Crystal record: Zr4CuSnC2 (P-6m2)

This crystal was modelled from Zr4AuSnC2 (P-6m2) by replacing Au by Cu.

We optimised the atoms and lattice with plane-wave r2SCAN, keeping the symmetry. We then ran the hybrid HSE06 on the result. For comparison we relaxed it with PBEsol and the machine-learned potential MACE-MPA-0.

Computing times, on virtual CPUs of a shared Intel Xeon server
Method | k-points | One run
r2SCAN | 14×14×3 | 2.4 min on 1 CPU
PBEsol | 14×14×3 | 84 s on 1 CPU
r2SCAN+D3(BJ)+SOC | 14×14×3 | 4.5 min on 1 CPU
HSE06 | 11×11×3 | 72 s on 6 CPUs
MACE-MPA-0 | n/a | under 1 s on 1 CPU
One run is the wall time to compute the 8-atom cell from scratch, at fixed geometry with those k-points, plus any analysis of its bands, orbitals and charges, which differs between methods.

The formation energy's elemental references include diamond-cubic C. HSE06 tends to make a metal's bands too wide and its moments too large, so a GGA is often nearer to measurement. The density of states is a broadened average over interpolated bands, and can be 20% or more from the value at the Fermi level itself.

Method | Formation energy (eV/atom) | Volume per atom (Å³) | Density of states at E_F (states/eV per atom) | Highest phonon at Γ (cm⁻¹)
r2SCAN | −0.701 | 17.01 | 0.64 | n/a
HSE06 | n/a | n/a | 0.54 | n/a
PBEsol | −0.665 | 16.56 | 0.66 | 555
MACE-MPA-0 | −0.631 | 17.11 | n/a | 455

It has no band gap in r2SCAN, and the states at the Fermi level are mainly Zr d. It has none in HSE06 either.

At 0 K, PBEsol finds it unstable against strain.

The crystal is hexagonal, P-6m2 (No. 187), with a = 3.351 Å, c = 13.996 Å. Its sites are C 2h (1/3, 2/3, 0.2378); Zr 2i (2/3, 1/3, 0.3266), 2g (0, 0, 0.1444); Sn 1b (0, 0, 1/2); Cu 1e (2/3, 1/3, 0).